Relaxed structures: CaF2

Biaxial strain was applied to CaF2 in the (001) plane. Positive strain is tensile. The atoms and the rest of the lattice relaxed, so that the only stress is the imposed one.

CaF2 (P42/mnm), relaxed in LDA (VASP):
{"group": "P4_2/mnm", "cell": {"a": 5.066, "c": 3.504}, "sites": [["Ca", "2a", 0, 0, 0], ["F", "4f", 0.1922, 0.8078, 0.5]]}

CaF2 (P42/mnm), relaxed in PW91 (SIESTA):
{"group": "P4_2/mnm", "cell": {"a": 5.186, "c": 3.603}, "sites": [["Ca", "2a", 0, 0, 0], ["F", "4f", 0.1916, 0.8084, 0.5]]}

CaF2 (P42/mnm), +1.2% biaxial strain in the (001) plane, relaxed in PBE (Quantum ESPRESSO):
{"group": "P4_2/mnm", "cell": {"a": 5.298, "c": 3.555}, "sites": [["Ca", "2a", 0, 0, 0], ["F", "4f", 0.1935, 0.8065, 0.5]]}

CaF2 (P42/mnm), +1.2% biaxial strain in the (001) plane, relaxed in r2SCAN (VASP):
{"group": "P4_2/mnm", "cell": {"a": 5.236, "c": 3.541}, "sites": [["Ca", "2a", 0, 0, 0], ["F", "4f", 0.1935, 0.8065, 0.5]]}

CaF2 (P42/mnm), +1.2% biaxial strain in the (001) plane, relaxed in PW91 (SIESTA):
{"group": "P4_2/mnm", "cell": {"a": 5.249, "c": 3.572}, "sites": [["Ca", "2a", 0, 0, 0], ["F", "4f", 0.1924, 0.8076, 0.5]]}

CaF2 (P42/mnm), +2.4% biaxial strain in the (001) plane, relaxed in PBE (Quantum ESPRESSO):
{"group": "P4_2/mnm", "cell": {"a": 5.361, "c": 3.527}, "sites": [["Ca", "2a", 0, 0, 0], ["F", "4f", 0.194, 0.806, 0.5]]}

CaF2 (P42/mnm), +2.4% biaxial strain in the (001) plane, relaxed in r2SCAN (VASP):
{"group": "P4_2/mnm", "cell": {"a": 5.298, "c": 3.516}, "sites": [["Ca", "2a", 0, 0, 0], ["F", "4f", 0.1943, 0.8057, 0.5]]}

CaF2 (P42/mnm), +2.4% biaxial strain in the (001) plane, relaxed in PW91 (SIESTA):
{"group": "P4_2/mnm", "cell": {"a": 5.311, "c": 3.54}, "sites": [["Ca", "2a", 0, 0, 0], ["F", "4f", 0.1932, 0.8068, 0.5]]}

CaF2 (P42/mnm), +3.6% biaxial strain in the (001) plane, relaxed in PBE (Quantum ESPRESSO):
{"group": "P4_2/mnm", "cell": {"a": 5.424, "c": 3.502}, "sites": [["Ca", "2a", 0, 0, 0], ["F", "4f", 0.1942, 0.8058, 0.5]]}

CaF2 (P42/mnm), +3.6% biaxial strain in the (001) plane, relaxed in LDA (VASP):
{"group": "P4_2/mnm", "cell": {"a": 5.248, "c": 3.409}, "sites": [["Ca", "2a", 0, 0, 0], ["F", "4f", 0.1953, 0.8047, 0.5]]}

CaF2 (P42/mnm), +3.6% biaxial strain in the (001) plane, relaxed in r2SCAN (VASP):
{"group": "P4_2/mnm", "cell": {"a": 5.361, "c": 3.482}, "sites": [["Ca", "2a", 0, 0, 0], ["F", "4f", 0.1951, 0.8049, 0.5]]}

CaF2 (P42/mnm), +3.6% biaxial strain in the (001) plane, relaxed in PW91 (SIESTA):
{"group": "P4_2/mnm", "cell": {"a": 5.373, "c": 3.512}, "sites": [["Ca", "2a", 0, 0, 0], ["F", "4f", 0.1936, 0.8064, 0.5]]}

CaF2 (P42/mnm), +3.6% biaxial strain in the (001) plane, other dimensions held, relaxed in PBE (Quantum ESPRESSO):
{"group": "P4_2/mnm", "cell": {"a": 5.424, "c": 3.584}, "sites": [["Ca", "2a", 0, 0, 0], ["F", "4f", 0.1925, 0.8075, 0.5]]}

CaF2 (P42/mnm), +3.6% biaxial strain in the (001) plane, other dimensions held, relaxed in r2SCAN (VASP):
{"group": "P4_2/mnm", "cell": {"a": 5.361, "c": 3.573}, "sites": [["Ca", "2a", 0, 0, 0], ["F", "4f", 0.1932, 0.8068, 0.5]]}

CaF2 (P42/mnm), +3.6% biaxial strain in the (001) plane, other dimensions held, relaxed in PW91 (SIESTA):
{"group": "P4_2/mnm", "cell": {"a": 5.373, "c": 3.603}, "sites": [["Ca", "2a", 0, 0, 0], ["F", "4f", 0.1915, 0.8085, 0.5]]}
